Relaxed structures: TaMn5Al4

In TaMn5Al4, one Mn atom in 20 (site 2 of 3) was replaced by Cu or Re. All runs used one cell of 40 atoms, in which the atoms and the lattice relaxed.

TaMn5Al4 (P4/mmm), spin-polarized, relaxed in r2SCAN:
{"group": "P4/mmm", "cell": {"a": 3.056, "c": 14.444}, "sites": [["Al", "2g", 0, 0, 0.1959], ["Al", "2g", 0, 0, 0.4007], ["Mn", "1d", 0.5, 0.5, 0.5], ["Mn", "2h", 0.5, 0.5, 0.1027], ["Mn", "2h", 0.5, 0.5, 0.3004], ["Ta", "1a", 0, 0, 0]]}

Cu substituting for Mn (site 2 of 3) in TaMn5Al4 (P4/mmm), 1 in 20, spin-polarized, relaxed in r2SCAN (doubtful: the cells may be in different spin or electronic states, so their differences needn't come from the stated change):
{"group": "I4mm", "cell": {"a": 6.115, "c": 29.694}, "sites": [["Al", "8c", 0.2425, 0.2425, 0.3487], ["Al", "8c", 0.2476, 0.2476, 0.9512], ["Al", "8c", 0.2496, 0.2496, 0.5508], ["Al", "8c", 0.2499, 0.2499, 0.652], ["Cu", "2a", 0, 0, 0.3012], ["Mn", "2a", 0, 0, 0.002], ["Mn", "2a", 0, 0, 0.1004], ["Mn", "2a", 0, 0, 0.1983], ["Mn", "2a", 0, 0, 0.4039], ["Mn", "2a", 0, 0, 0.5013], ["Mn", "2a", 0, 0, 0.6002], ["Mn", "2a", 0, 0, 0.698], ["Mn", "2a", 0, 0, 0.8013], ["Mn", "2a", 0, 0, 0.8994], ["Mn", "4b", 0, 0.5, 0.0015], ["Mn", "4b", 0, 0.5, 0.1004], ["Mn", "4b", 0, 0.5, 0.198], ["Mn", "4b", 0, 0.5, 0.2995], ["Mn", "4b", 0, 0.5, 0.4002], ["Ta", "8c", 0.2492, 0.2492, 0.246]]}

Cu substituting for Mn (site 2 of 3) in TaMn5Al4 (P4/mmm), 1 in 20, spin-polarized, relaxed in PBEsol:
{"group": "I4mm", "cell": {"a": 5.968, "c": 28.63}, "sites": [["Al", "8c", 0.2454, 0.2454, 0.8514], ["Al", "8c", 0.2463, 0.2463, 0.9511], ["Al", "8c", 0.2467, 0.2467, 0.1493], ["Al", "8c", 0.2467, 0.2467, 0.5487], ["Cu", "2a", 0, 0, 0.3068], ["Mn", "2a", 0, 0, 0.0016], ["Mn", "2a", 0, 0, 0.097], ["Mn", "2a", 0, 0, 0.1992], ["Mn", "2a", 0, 0, 0.4033], ["Mn", "2a", 0, 0, 0.4979], ["Mn", "2a", 0, 0, 0.6001], ["Mn", "2a", 0, 0, 0.6966], ["Mn", "2a", 0, 0, 0.8018], ["Mn", "2a", 0, 0, 0.9015], ["Mn", "4b", 0, 0.5, 0.0987], ["Mn", "4b", 0, 0.5, 0.197], ["Mn", "4b", 0, 0.5, 0.3012], ["Mn", "4b", 0, 0.5, 0.4013], ["Mn", "4b", 0, 0.5, 0.4998], ["Ta", "8c", 0.2489, 0.2489, 0.749]]}

Re substituting for Mn (site 2 of 3) in TaMn5Al4 (P4/mmm), 1 in 20, spin-polarized, relaxed in PBEsol:
{"group": "I4mm", "cell": {"a": 6.001, "c": 28.587}, "sites": [["Al", "8c", 0.239, 0.239, 0.8515], ["Al", "8c", 0.248, 0.248, 0.4517], ["Al", "8c", 0.2482, 0.2482, 0.0489], ["Al", "8c", 0.2494, 0.2494, 0.6487], ["Mn", "2a", 0, 0, 0.0993], ["Mn", "2a", 0, 0, 0.1963], ["Mn", "2a", 0, 0, 0.4005], ["Mn", "2a", 0, 0, 0.5012], ["Mn", "2a", 0, 0, 0.5981], ["Mn", "2a", 0, 0, 0.6961], ["Mn", "2a", 0, 0, 0.7998], ["Mn", "2a", 0, 0, 0.9045], ["Mn", "2a", 0, 0, 0.9992], ["Mn", "4b", 0, 0.5, 0.0004], ["Mn", "4b", 0, 0.5, 0.0983], ["Mn", "4b", 0, 0.5, 0.1975], ["Mn", "4b", 0, 0.5, 0.3021], ["Mn", "4b", 0, 0.5, 0.402], ["Re", "2a", 0, 0, 0.3047], ["Ta", "8c", 0.2484, 0.2484, 0.7491]]}
